Relaxed structures: VSiC2

The amount of P in VSiC2 was varied, by putting it in place of one C atom (next to 1 Si and 3 V) in cells of 36, 16 and 8 atoms. In each cell the atoms and the lattice relaxed.

VSiC2 (P3m1), spin-polarized, relaxed in PBE (VASP):
{"group": "P3m1", "cell": {"a": 3.122, "c": 5.276}, "sites": [["C", "1a", 0, 0, 0.3614], ["C", "1c", "2/3", "1/3", 0.8885], ["Si", "1a", 0, 0, 0.9966], ["V", "1c", "2/3", "1/3", 0.5035]]}

P substituting for C (next to 1 Si and 3 V) in VSiC2 (P3m1), 5.56% P, spin-polarized, relaxed in PBE (VASP):
{"group": "R3m", "cell": {"a": 9.386, "c": 16.117}, "sites": [["C", "3a", 0, 0, 0.5684], ["C", "3a", 0, 0, 0.8919], ["C", "9b", 0.1059, 0.5529, 0.7367], ["C", "9b", 0.1101, 0.555, 0.081], ["C", "9b", 0.1102, 0.5551, 0.4047], ["C", "18c", 0.005, 0.3335, 0.8978], ["P", "3a", 0, 0, 0.2321], ["Si", "3a", 0, 0, 0.0879], ["Si", "3a", 0, 0, 0.4468], ["Si", "3a", 0, 0, 0.773], ["Si", "18c", 0.0033, 0.3345, 0.7778], ["V", "9b", 0.0781, 0.539, 0.9561], ["V", "9b", 0.1085, 0.5542, 0.2764], ["V", "9b", 0.1089, 0.2177, 0.9441]]}

P substituting for C (next to 1 Si and 3 V) in VSiC2 (P3m1), 12.5% P, spin-polarized, relaxed in PBE (VASP):
16
Lattice="-3.1547 0.0018 -5.4815 3.1547 0.0018 -5.4815 -3.1547 -5.4656 0.0018" pbc="T T T"
P -1.577 -4.564 -9.004
C -0.031 -1.792 -8.99
V -1.577 -0.897 -8.207
V -3.373 -3.516 -8.097
C -3.127 -3.619 -6.091
C -0.028 -3.619 -6.091
C -1.577 -0.952 -6.133
C 1.577 -0.925 -6.051
Si -4.732 -4.558 -5.822
Si -1.577 -4.564 -5.495
Si -3.154 -1.816 -5.468
Si -0.001 -1.816 -5.468
C -1.577 -4.6 -3.55
C 0.031 -1.794 -3.508
V -2.937 -3.518 -2.616
V -1.577 -1.143 -2.581

P substituting for C (next to 1 Si and 3 V) in VSiC2 (P3m1), 25% P, spin-polarized, relaxed in PBE (VASP):
8
Lattice="3.1297 0 0 -1.5649 2.7104 0 0 0 11.5695" pbc="T T T"
P 1.565 0.903 1.909
V 0 1.807 3.383
C 0 1.807 5.46
Si 1.565 0.903 5.924
C 1.565 0.903 7.897
V 0 1.807 8.597
C 0 1.807 10.613
Si 1.565 0.903 11.172

P substituting for C (next to 1 Si and 3 V) in VSiC2 (P3m1), 25% P, spin-polarized, relaxed in PBEsol (GPAW):
8
Lattice="3.1107 0 0 -1.5553 2.6939 0 0 0 11.4942" pbc="T T T"
P 1.555 0.898 1.899
V 0 1.796 3.368
C 0 1.796 5.423
Si 1.555 0.898 5.884
C 1.555 0.898 7.848
V 0 1.796 8.54
C 0 1.796 10.537
Si 1.555 0.898 11.097
